Relaxed structures: In3P2As

In In3P2As, every In atom was replaced by Al or Ga. Each began in the structure of In3P2As, and the atoms and the lattice relaxed within its symmetry.

In3P2As (P3m1), relaxed in PBE:
{"group": "P3m1", "cell": {"a": 4.266, "c": 10.459}, "sites": [["As", "1b", "1/3", "2/3", 0.0844], ["In", "1a", 0, 0, 0.9933], ["In", "1b", "1/3", "2/3", 0.3397], ["In", "1c", "2/3", "1/3", 0.6667], ["P", "1a", 0, 0, 0.7466], ["P", "1c", "2/3", "1/3", 0.4194]]}

Al3P2As (P3m1), relaxed in PBE:
{"group": "P3m1", "cell": {"a": 3.945, "c": 9.667}, "sites": [["Al", "1a", 0, 0, 0.9932], ["Al", "1b", "1/3", "2/3", 0.34], ["Al", "1c", "2/3", "1/3", 0.6666], ["As", "1b", "1/3", "2/3", 0.0841], ["P", "1a", 0, 0, 0.7464], ["P", "1c", "2/3", "1/3", 0.4196]]}

Ga3P2As (P3m1), relaxed in PBE:
{"group": "P3m1", "cell": {"a": 3.948, "c": 9.675}, "sites": [["As", "1b", "1/3", "2/3", 0.0837], ["Ga", "1a", 0, 0, 0.993], ["Ga", "1b", "1/3", "2/3", 0.3401], ["Ga", "1c", "2/3", "1/3", 0.6667], ["P", "1a", 0, 0, 0.7467], ["P", "1c", "2/3", "1/3", 0.4198]]}

Ga3P2As (P3m1), held on the lattice of In3P2As, relaxed in PBE:
{"group": "P3m1", "cell": {"a": 4.266, "c": 10.459}, "sites": [["As", "1b", "1/3", "2/3", 0.0817], ["Ga", "1a", 0, 0, 0.9927], ["Ga", "1b", "1/3", "2/3", 0.3404], ["Ga", "1c", "2/3", "1/3", 0.6666], ["P", "1a", 0, 0, 0.7476], ["P", "1c", "2/3", "1/3", 0.4211]]}
